Crystal record: Cs2HfBr2Cl3I (Fmm2)

Cs2HfBr2Cl3I was modelled from Tl2HfBr5I (I4mm) by replacing Tl by Cs, then replacing 60% of the Br by Cl in an ordered pattern.

r2SCAN: meta-GGA DFT (VASP), gave the structure
G0W0@HSE06: many-body GW (VASP), at the r2SCAN geometry
PBEsol: plane-wave DFT (VASP), relaxed for itself

Computing times, on virtual CPUs of a shared Intel Xeon server
Method | k-points | One run
r2SCAN (VASP) | 4×4×4 | not given
r2SCAN (GPAW) | 4×4×4 | 4 min on 4 CPUs
PBEsol (VASP) | 4×4×4 | not given
mTASK (VASP) | 4×4×4 | not given
TPSS (Quantum ESPRESSO) | 4×4×4 | not given
DSH (VASP) | 3×3×3 | not given
HSE06 (VASP) | 2×2×2 | not given
G0W0@HSE06 (VASP) | 2×2×2 | not given
evGW0@r2SCAN (VASP) | 2×2×2 | not given
One run is the wall time to compute the 9-atom cell from scratch, at fixed geometry with those k-points, plus any analysis of its bands, orbitals and charges, which differs between methods. One run of DSH (VASP) leaves out the run for its permittivity. Semilocal runs correct the energies, forces and stresses of HSE06 (VASP) for a coarse k-mesh, and a single run's time leaves them out.

The G0W0@HSE06 gap is rough, as its basis and k-mesh aren't fully converged. Spin-orbit coupling is left out of the properties listed below, though the crystal holds I. The formation energy's elemental references include the Br2 molecule and the I2 molecule.

Property | Method and value
Band gap (eV) | r2SCAN gives 3.13, G0W0@HSE06 gives 5.44, PBEsol gives 2.64
Formation energy (eV/atom) | r2SCAN gives −2.114, PBEsol gives −1.894
Volume per atom (Å³) | r2SCAN gives 36.51, PBEsol gives 34.88
Bulk modulus (GPa) | r2SCAN gives 11, PBEsol gives 10
Harmonic-mean hole mass (m_e) | r2SCAN gives 0.87, PBEsol gives 0.75

In r2SCAN the gap is nearly direct; the valence edge is mainly I p and Br p; the conduction edge is mainly Hf d. The self-consistent evGW0@r2SCAN in the program VASP gives a band gap of 5.64 eV.

At 0 K, PBEsol finds a vibration that is very soft or unstable.

data_Cs2HfBr2Cl3I
_symmetry_space_group_name_H-M 'Fmm2'
_symmetry_Int_Tables_number 42
_cell_length_a 10.9
_cell_length_b 11.078
_cell_length_c 10.884
_cell_angle_alpha 90
_cell_angle_beta 90
_cell_angle_gamma 90
loop_
_atom_site_label
_atom_site_fract_x
_atom_site_fract_y
_atom_site_fract_z
Cl1 0 0 0.9648
Cl2 0.2236 0 0.1924
Br1 0 0.2363 0.1938
I1 0 0 0.4528
Hf1 0 0 0.1878
Cs1 0.25 0.25 0.4423